Relaxed structures: CaCo4O8

A uniaxial stress strained CaCo4O8 along [0001]. Positive strain is tensile. Indices refer to the conventional cell of the ordered crystal (R-3m). The atoms and the rest of the lattice relaxed, so that the only stress is the imposed one.

CaCo4O8 (R-3m), spin-polarized, relaxed in PBEsol (Quantum ESPRESSO):
{"group": "R-3m", "cell": {"a": 5.58, "c": 16.191}, "sites": [["Ca", "3b", 0, 0, 0.5], ["Co", "3a", 0, 0, 0], ["Co", "9e", 0, 0.5, 0], ["O", "6c", 0, 0, 0.2764], ["O", "18h", 0.0004, 0.5002, 0.2735]]}

CaCo4O8 (R-3m), -1% uniaxial strain along [0001], spin-polarized, relaxed in PBEsol (Quantum ESPRESSO):
{"group": "R-3m", "cell": {"a": 5.587, "c": 16.029}, "sites": [["Ca", "3b", 0, 0, 0.5], ["Co", "3a", 0, 0, 0], ["Co", "9e", 0, 0.5, 0], ["O", "6c", 0, 0, 0.2759], ["O", "18h", 0, 0.5, 0.7268]]}

CaCo4O8 (R-3m), +1% uniaxial strain along [0001], spin-polarized, relaxed in PBEsol (Quantum ESPRESSO):
{"group": "R-3m", "cell": {"a": 5.574, "c": 16.353}, "sites": [["Ca", "3b", 0, 0, 0.5], ["Co", "3a", 0, 0, 0], ["Co", "9e", 0, 0.5, 0], ["O", "6c", 0, 0, 0.2769], ["O", "18h", 0.0007, 0.5004, 0.2739]]}

CaCo4O8 (R-3m), +2% uniaxial strain along [0001], spin-polarized, relaxed in PBEsol (Quantum ESPRESSO):
{"group": "R-3m", "cell": {"a": 5.569, "c": 16.515}, "sites": [["Ca", "3b", 0, 0, 0.5], ["Co", "3a", 0, 0, 0], ["Co", "9e", 0, 0.5, 0], ["O", "6c", 0, 0, 0.2773], ["O", "18h", 0.001, 0.5005, 0.2743]]}

CaCo4O8 (R-3m), +2% uniaxial strain along [0001], other dimensions held, spin-polarized, relaxed in PBEsol (Quantum ESPRESSO):
{"group": "R-3m", "cell": {"a": 5.58, "c": 16.515}, "sites": [["Ca", "3b", 0, 0, 0.5], ["Co", "3a", 0, 0, 0], ["Co", "9e", 0, 0.5, 0], ["O", "6c", 0, 0, 0.2775], ["O", "18h", 0.0012, 0.5006, 0.2744]]}
